Relaxed structures: Cs3NaSe

In Cs3NaSe, every Se atom was replaced by S or Te. Each began in the structure of Cs3NaSe, and the atoms and the lattice relaxed within its symmetry.

Cs3NaSe (Pm-3m), relaxed in PBEsol (VASP):
{"group": "Pm-3m", "cell": {"a": 6.949}, "sites": [["Cs", "3c", 0, 0.5, 0.5], ["Na", "1a", 0, 0, 0], ["Se", "1b", 0.5, 0.5, 0.5]]}

Cs3NaSe (Pm-3m), relaxed in r2SCAN (VASP):
{"group": "Pm-3m", "cell": {"a": 7.079}, "sites": [["Cs", "3c", 0, 0.5, 0.5], ["Na", "1a", 0, 0, 0], ["Se", "1b", 0.5, 0.5, 0.5]]}

Cs3NaSe (Pm-3m), relaxed in SOGGA (VASP):
{"group": "Pm-3m", "cell": {"a": 6.931}, "sites": [["Cs", "3c", 0, 0.5, 0.5], ["Na", "1a", 0, 0, 0], ["Se", "1b", 0.5, 0.5, 0.5]]}

Cs3NaS (Pm-3m), relaxed in PBEsol (VASP):
{"group": "Pm-3m", "cell": {"a": 6.748}, "sites": [["Cs", "3c", 0, 0.5, 0.5], ["Na", "1a", 0, 0, 0], ["S", "1b", 0.5, 0.5, 0.5]]}

Cs3NaS (Pm-3m), relaxed in r2SCAN (VASP):
{"group": "Pm-3m", "cell": {"a": 6.878}, "sites": [["Cs", "3c", 0, 0.5, 0.5], ["Na", "1a", 0, 0, 0], ["S", "1b", 0.5, 0.5, 0.5]]}

Cs3NaS (Pm-3m), relaxed in SOGGA (VASP):
{"group": "Pm-3m", "cell": {"a": 6.731}, "sites": [["Cs", "3c", 0, 0.5, 0.5], ["Na", "1a", 0, 0, 0], ["S", "1b", 0.5, 0.5, 0.5]]}

Cs3NaTe (Pm-3m), unstable to distortion according to a learned potential, relaxed in PBEsol (VASP):
{"group": "Pm-3m", "cell": {"a": 7.309}, "sites": [["Cs", "3c", 0, 0.5, 0.5], ["Na", "1a", 0, 0, 0], ["Te", "1b", 0.5, 0.5, 0.5]]}

Cs3NaTe (Pm-3m), unstable to distortion according to a learned potential, relaxed in r2SCAN (VASP):
{"group": "Pm-3m", "cell": {"a": 7.453}, "sites": [["Cs", "3c", 0, 0.5, 0.5], ["Na", "1a", 0, 0, 0], ["Te", "1b", 0.5, 0.5, 0.5]]}

Cs3NaTe (Pm-3m), unstable to distortion according to a learned potential, relaxed in SOGGA (VASP):
{"group": "Pm-3m", "cell": {"a": 7.287}, "sites": [["Cs", "3c", 0, 0.5, 0.5], ["Na", "1a", 0, 0, 0], ["Te", "1b", 0.5, 0.5, 0.5]]}

Cs3NaS (Pm-3m), held on the lattice of Cs3NaSe, relaxed in HSE06 (VASP):
{"group": "Pm-3m", "cell": {"a": 7.059}, "sites": [["Cs", "3c", 0, 0.5, 0.5], ["Na", "1a", 0, 0, 0], ["S", "1b", 0.5, 0.5, 0.5]]}

Cs3NaS (Pm-3m), held on the lattice of Cs3NaSe, relaxed in PBEsol (VASP):
{"group": "Pm-3m", "cell": {"a": 6.949}, "sites": [["Cs", "3c", 0, 0.5, 0.5], ["Na", "1a", 0, 0, 0], ["S", "1b", 0.5, 0.5, 0.5]]}

Cs3NaS (Pm-3m), held on the lattice of Cs3NaSe, relaxed in r2SCAN (VASP):
{"group": "Pm-3m", "cell": {"a": 7.079}, "sites": [["Cs", "3c", 0, 0.5, 0.5], ["Na", "1a", 0, 0, 0], ["S", "1b", 0.5, 0.5, 0.5]]}

Cs3NaS (Pm-3m), held on the lattice of Cs3NaSe, relaxed in SOGGA (VASP):
{"group": "Pm-3m", "cell": {"a": 6.931}, "sites": [["Cs", "3c", 0, 0.5, 0.5], ["Na", "1a", 0, 0, 0], ["S", "1b", 0.5, 0.5, 0.5]]}
